Relaxed structures: InMnPCl

Sheets with different numbers of (0001) layers were taken from layered InMnPCl, stacked as in the bulk. Indices refer to the conventional cell of the ordered crystal (R3m). Each sheet stands free in vacuum, and its atoms and in-plane lattice relaxed.

A sheet of InMnPCl (R3m), 1 layer, spin-polarized, relaxed in rev-vdW-DF2 (VASP):
4
Lattice="3.2864 0 0 -1.6432 2.8461 0 0 0 18.195" pbc="T T F"
In 0 0 6.41
P 1.643 0.949 8.85
Mn 0 1.897 10.189
Cl 0 0 11.706

A sheet of InMnPCl (R3m), 2 layers, spin-polarized, relaxed in rev-vdW-DF2 (VASP):
8
Lattice="3.2814 0 0 -1.6407 2.8417 0 0 0 27.1161" pbc="T T F"
In 0 0 6.565
P 1.641 0.947 9.028
Mn 0 1.894 10.362
Cl 0 0 11.919
In 1.641 0.947 15.095
P 0 1.894 17.606
Mn 0 0 18.948
Cl 1.641 0.947 20.474
